Crystal record: Sn2SiS2Se4 (P3m1)

Sn2SiS2Se4 was built from Sn2GeS2Se4 (P3m1; itself made from SnSe2 by substitution) by replacing Ge by Si.

Method
r2SCAN+D3(BJ): meta-GGA DFT (our DFT code), gave the structure
HSE06+D3(BJ): hybrid DFT (our DFT code), relaxed for itself
rVV10: plane-wave DFT (our DFT code), relaxed for itself

Computing times, on virtual CPUs of a shared AMD EPYC server
Method | k-points | One run
r2SCAN+D3(BJ) (our DFT code) | 7×7×2 | 41 s on 1 CPU
rVV10 (our DFT code) | 7×7×2 | 29 s on 1 CPU
r2SCAN+rVV10 (VASP) | 7×7×2 | not given
HISS (our DFT code) | 4×4×1 | 70 s on 1 CPU
HSE06+D3(BJ) (our DFT code) | 4×4×1 | 52 s on 1 CPU
One run is the wall time to compute the 9-atom cell from scratch, at fixed geometry with those k-points, plus any analysis of its bands, orbitals and charges, which differs between methods. Semilocal runs correct the energies, forces and stresses of HSE06+D3(BJ) (our DFT code) for a coarse k-mesh, and a single run's time leaves them out.

The formation energy's elemental references include the S8 molecule. HSE06+D3(BJ) (our DFT code): In tests on layered crystals, this functional made a layer's own lattice about 1% too small, and put the layers about 3% too close. The HSE06+D3(BJ) k-mesh is coarse, which can put its gap about 0.05 eV off.

Structure
The crystal is trigonal, P3m1 (No. 156), with a = 3.651 Å, c = 18.349 Å. Its sites are S 1b (1/3, 2/3, 0.4066), 1b (1/3, 2/3, 0.7443); Si 1a (0, 0, 0.3393); Se 1c (2/3, 1/3, 0.2648), 1b (1/3, 2/3, 0.0907), 1c (2/3, 1/3, 0.5755), 1c (2/3, 1/3, 0.9132); Sn 1a (0, 0, 0.0018), 1a (0, 0, 0.6639). Si has 3 S at 2.44 and 3 Se at 2.51 Å.

Properties
Property | r2SCAN+D3(BJ) | HSE06+D3(BJ) | rVV10
Band gap (eV) | 0.42 | 0.81 | 0.15
Formation energy (eV/atom) | −0.425 | −0.449 | −0.292
Volume per atom (Å³) | 23.53 | 22.10 | 24.26
Bulk modulus (GPa) | n/a | n/a | 36
Harmonic-mean electron mass (m_e) | 0.498 | 0.476 | n/a
Harmonic-mean hole mass (m_e) | 0.56 | 0.56 | n/a

In r2SCAN+D3(BJ) the gap is indirect; the valence edge is mainly Se p; the conduction edge is mainly Si s, Se p and S p.

Stability
At 0 K, r2SCAN+D3(BJ) finds no imaginary vibration at the zone centre.